Rb2Ba2BiSb (P-4m2)

This crystal was derived from KBaSb (F-43m) by making a 2 + 2 superlattice of Sb and Bi (001) planes, then replacing K by Rb.

Method
HSE06: hybrid DFT, gave the structure
r2SCAN: meta-GGA DFT, relaxed for itself

Computing times, on virtual CPUs of a shared AMD EPYC server
Method | k-points | One run
HSE06 | 3×3×1 | 44 s on 2 CPUs
r2SCAN | 5×5×2 | 1.7 min on 1 CPU
r2SCAN+D3(BJ)-ATM | 5×5×2 | 70 s on 1 CPU
PBE0 | 3×3×1 | 59 s on 2 CPUs
One run is the wall time to compute the 12-atom cell from scratch, at fixed geometry with those k-points, plus any analysis of its bands, orbitals and charges, which differs between methods. Semilocal runs correct the energies, forces and stresses of HSE06 and PBE0 for a coarse k-mesh, and a single run's time leaves them out.

Spin-orbit coupling is left out of the properties listed below, though the crystal holds Bi and Sb. The HSE06 k-mesh is coarse, which can put its gap about 0.05 eV off.

Structure
The crystal is tetragonal (P-4m2). Its primitive cell in JSON:
{"lattice_angstrom": [[0.0, 0.0, 5.9823], [-5.9823, 0.0, 0.0], [0.0, -16.9257, 0.0]], "species": ["Rb", "Rb", "Rb", "Rb", "Bi", "Bi", "Sb", "Sb", "Ba", "Ba", "Ba", "Ba"], "fractional": [[0.0, 0.0, 0.9974], [0.0, 0.0, 0.5026], [0.5, 0.5, 0.25], [0.5, 0.5, 0.75], [0.5, 0.0, 0.1233], [0.0, 0.5, 0.3767], [0.5, 0.0, 0.6267], [0.0, 0.5, 0.8733], [0.5, 0.5, 0.9965], [0.5, 0.5, 0.5035], [0.0, 0.0, 0.25], [0.0, 0.0, 0.75]]}

Properties
Property | Method and value
Band gap (eV) | HSE06 gives 1.30, r2SCAN gives 1.15
Formation energy (eV/atom) | HSE06 gives −0.802, r2SCAN gives −0.879
Volume per atom (Å³) | HSE06 gives 50.48, r2SCAN gives 50.56

PBE0 typically makes a semiconductor's gap 0.5 eV too wide. The hybrid PBE0 in a DFT program disagrees on the band gap, giving 1.91 eV. PBEsol in a DFT program disagrees on the band gap, giving 0.76 eV.

Stability
At 0 K, HSE06 finds no imaginary vibration at the zone centre, though PBEsol in a DFT program finds a vibration that is very soft or unstable.